BaPdO3 (R-3)

BaPdO3 was built from CaPdO3 (R-3) by replacing Ca by Ba.

VASP relaxed the cell in r2SCAN, with PBE PAW potentials (O, Pd, Ba_sv_GW), a 520 eV cutoff, Gaussian smearing of 0.02 eV. A copy was also relaxed with the hybrid HSE06 (VASP), PBEsol (VASP) and the machine-learned potential PET-OMat-S.

Computing times, on virtual CPUs of a shared Intel Xeon server
Method | k-points | One run
r2SCAN (VASP) | 6×6×6 | 4.4 min on 2 CPUs
PBEsol (VASP) | 6×6×6 | 4.1 min on 1 CPU
TPSS (VASP) | 6×6×6 | 12 min on 1 CPU
mTASK (VASP) | 6×6×6 | 7.3 min on 1 CPU
DD-r2SCANH (VASP) | 4×4×4 | 14 min on 16 CPUs
HSE06 (VASP) | 3×3×3 | 5 min on 16 CPUs
PET-OMat-S | n/a | under 1 s on 1 CPU
One run is the wall time to compute the 10-atom cell from scratch, at fixed geometry with those k-points, plus any analysis of its bands, orbitals and charges, which differs between methods. One run of DD-r2SCANH (VASP) leaves out the run for its permittivity. Semilocal runs correct the energies, forces and stresses of HSE06 (VASP) for a coarse k-mesh, and a single run's time leaves them out.

A machine-learned potential finds that this structure, once disturbed, distorts and gains at least 9 meV per atom. The HSE06 k-mesh is coarse, which can put its gap about 0.05 eV off.

Property | Method and value
Band gap (eV) | r2SCAN gives 1.01, HSE06 gives 2.42, PBEsol gives 0.72
Formation energy (eV/atom) | r2SCAN gives −1.483, HSE06 gives −1.287, PBEsol gives −1.399
Volume per atom (Å³) | r2SCAN gives 15.43, HSE06 gives 15.25, PBEsol gives 15.09, PET-OMat-S gives 15.90
Bulk modulus (GPa) | PBEsol gives 104, PET-OMat-S gives 89
Harmonic-mean electron mass (m_e) | r2SCAN gives 2.503, HSE06 gives 2.246, PBEsol gives 2.335
Harmonic-mean hole mass (m_e) | r2SCAN gives 3.14, HSE06 gives 2.86, PBEsol gives 3.20
Shear modulus (GPa) | PBEsol gives 23, PET-OMat-S gives 24
Debye temperature from elasticity (K) | PBEsol gives 259, PET-OMat-S gives 264
Highest TO phonon at Γ (cm⁻¹) | PBEsol gives 624, PET-OMat-S gives 607

In r2SCAN the gap is nearly direct; the valence edge is mainly O p and Pd d; the conduction edge is mainly Pd d and O p.

At 0 K, PBEsol finds no imaginary vibration at the zone centre.

The crystal is trigonal, R-3 (No. 148, hexagonal axes), with a = 5.583 Å, c = 17.148 Å. Its sites are O 18f (0.0534, 0.3261, 0.2690); Ba 6c (0, 0, 0.1287); Pd 6c (0, 0, 0.3351). Ba has 3 O at 2.44 Å; Pd has 6 O at 2.04 to 2.06 Å.